Computed properties of Mg5CuIn (P4/mmm)

Mg5CuIn was derived from Mg5PdIn (P4/mmm) by replacing Pd by Cu.

Method
We optimised the atoms and lattice with plane-wave r2SCAN in VASP, keeping the symmetry. For comparison we relaxed it with PBEsol (VASP), the machine-learned potential MACE-MPA-0 and GAM (VASP).

Computing times, on virtual CPUs of a shared Intel Xeon server
Method | k-points | One run
r2SCAN (VASP) | 9×9×6 | 4.6 min on 2 CPUs
PBEsol (VASP) | 9×9×6 | 94 s on 1 CPU
GAM (VASP) | 9×9×6 | 9.7 min on 1 CPU
rSCAN (VASP) | 9×9×6 | 3.5 min on 4 CPUs
HSE06 (VASP) | 8×8×6 | 7.8 min on 16 CPUs
MACE-MPA-0 | n/a | under 1 s on 1 CPU
One run is the wall time to compute the 7-atom cell from scratch, at fixed geometry with those k-points, plus any analysis of its bands, orbitals and charges, which differs between methods. HSE06 (VASP) takes its exact exchange from every second k-point along each axis.

r2SCAN: This metal's shear constants change too much with the k-mesh or smearing to give. GAM is a nonseparable gradient functional of the Minnesota family, made for molecules, including those with transition metals. The density of states is a broadened average over interpolated bands, and can be 20% or more from the value at the Fermi level itself.

Properties
Formation energy (eV/atom): r2SCAN gives −0.083, PBEsol gives −0.068, MACE-MPA-0 gives −0.053, GAM gives 0.138
Volume per atom (Å³): r2SCAN gives 20.83, PBEsol gives 20.74, MACE-MPA-0 gives 21.53, GAM gives 21.52
Bulk modulus (GPa): r2SCAN gives 50, PBEsol gives 48, MACE-MPA-0 gives 40
Density of states at E_F (states/eV per atom): r2SCAN gives 0.30, PBEsol gives 0.32, GAM gives 0.36
Highest phonon at Γ (cm⁻¹): PBEsol gives 265, MACE-MPA-0 gives 237

It has no band gap in r2SCAN. It has none in HSE06 either.

Stability
At 0 K, PBEsol finds no imaginary vibration at the zone centre, though MACE-MPA-0 finds a vibration that is very soft or unstable.

Structure
The crystal is tetragonal (P4/mmm). Its primitive cell in fractional coordinates:
a, b, c = 4.508, 4.508, 7.174 Å; α, β, γ = 90°, 90°, 90°
Mg 0 0 0
Mg 0 0.5 0.2959
Mg 0 0.5 0.7041
Mg 0.5 0 0.2959
Mg 0.5 0 0.7041
Cu 0 0 0.5
In 0.5 0.5 0